Y3ScSi6N8O6 (Cm)

This crystal was built from Y2Si3N4O3 (P-421m) by replacing 25% of the Y by Sc in an ordered pattern.

Structure relaxed by PBEsol in the program VASP. Also run on that structure: r2SCAN (VASP). Relaxed separately: the machine-learned potential MACE-MPA-0.

Computing times, on virtual CPUs of a shared server
Method | k-points | One run
PBEsol (VASP) | 3×3×5 | 6.4 min on 1 CPU
r2SCAN (VASP) | 3×3×5 | 6.9 min on 2 CPUs
MACE-MPA-0 | n/a | under 1 s on 1 CPU
One run is the wall time to compute the 24-atom cell from scratch, at fixed geometry with those k-points, plus any analysis of its bands, orbitals and charges, which differs between methods.

Monoclinic, Cm (No. 8), with a = 10.627 Å, b = 10.709 Å, c = 4.843 Å, β = 90.6°
N 4b (0.2868, 0.1264, 0.783), 4b (0.2027, 0.3727, 0.783), 4b (0.1302, 0.2096, 0.216), 4b (0.3738, 0.2984, 0.205)
O 2a (0.3596, 0, 0.285), 4b (0.0024, 0.1280, 0.718), 2a (0.0139, 0, 0.199), 2a (0.4951, 0, 0.818), 2a (0.6285, 0, 0.282)
Si 2a (0.3479, 0, 0.946), 4b (0.0050, 0.1437, 0.057), 2a (0.6435, 0, 0.944), 4b (0.2493, 0.2516, 0.997)
Sc 2a (0.1747, 0, 0.514)
Y 4b (0.0010, 0.3300, 0.497), 2a (0.8343, 0, 0.503)

At 0 K, MACE-MPA-0 finds it unstable, with imaginary vibration at the zone centre (down to 66i cm⁻¹).

Property | Method and value
Band gap (eV) | PBEsol gives 2.58, r2SCAN gives 3.07
Formation energy (eV/atom) | PBEsol gives −2.187, MACE-MPA-0 gives −2.154
Volume per atom (Å³) | PBEsol gives 11.48, MACE-MPA-0 gives 11.82
Harmonic-mean electron mass (m_e) | PBEsol gives 0.982
Harmonic-mean hole mass (m_e) | PBEsol gives 1.50

In PBEsol the gap is indirect; the valence edge is mainly N p.